NbW2Mo2C5 (P3m1)

This crystal was built from TaW2Mo2C5 (P3m1; itself made from WC by substitution) by replacing Ta by Nb.

How was it computed?
The geometry is from r2SCAN (our DFT code, 500 eV cutoff) under symmetry constraints. Values from PBEsol (our DFT code) follow a separate relaxation.

Computing times, on virtual CPUs of a shared AMD EPYC server
Method | k-points | One run
r2SCAN (our DFT code) | 12×12×2 | 38 s on 1 CPU
PBEsol (our DFT code) | 12×12×2 | 28 s on 1 CPU
OFR2 (VASP) | 12×12×2 | not given
SCAN (VASP) | 12×12×2 | not given
HSE06 (our DFT code) | 11×11×2 | 42 s on 4 CPUs
HISS (our DFT code) | 11×11×2 | 47 s on 4 CPUs
One run is the wall time to compute the 10-atom cell from scratch, at fixed geometry with those k-points, plus any analysis of its bands, orbitals and charges, which differs between methods.

The formation energy's elemental references include diamond-cubic C. The resistivity is only the part that phonons cause in a perfect, ordered crystal, by the Boltzmann equation with harmonic phonons and no thermal expansion. In tests, half of 74 compounds measured 1.1 to 2 times r2SCAN's value, or 1.2 to 2.1 times PBEsol's, in part from their defects. A quarter measured more, carbides often several times as much, and a few about a third less than was computed. Spin-orbit coupling is left out, and can matter with W: in tests with Ta, W, Re, Ir and Pt, leaving it out put the resistivity 4 to 36% low. The mean over directions is the inverse of the mean conductivity, and is near a polycrystal's value.

Where are the atoms?
The crystal is trigonal (P3m1). Its primitive cell in POSCAR format:
NbW2Mo2C5
1.0
2.9352 0 0
-1.4676 2.542 0
0 0 14.2042
C Mo Nb W
5 2 1 2
Direct
0.6667 0.3333 0.0938
0.6667 0.3333 0.3065
0.6667 0.3333 0.5022
0.6667 0.3333 0.6999
0.6667 0.3333 0.8977
0 0 0.4016
0 0 0.7993
0 0 0.2003
0 0 0.9982
0 0 0.6005

What does the calculation predict?
Method | Formation energy (eV/atom) | Volume per atom (Å³) | Resistivity from phonons at 300 K (mean over directions), in μΩ cm | Bulk modulus (GPa)
r2SCAN | −0.228 | 10.60 | 24.0 | n/a
PBEsol | −0.231 | 10.43 | 20.0 | 365

It has no band gap in r2SCAN, and the states at the Fermi level are mainly Nb d, C p and Mo d. It has none in HSE06 or HISS either. All-electron WC in the program Elk has no result, as it failed a test of convergence.

What is known of its stability?
At 0 K, r2SCAN finds no imaginary vibration in a supercell of 500 atoms.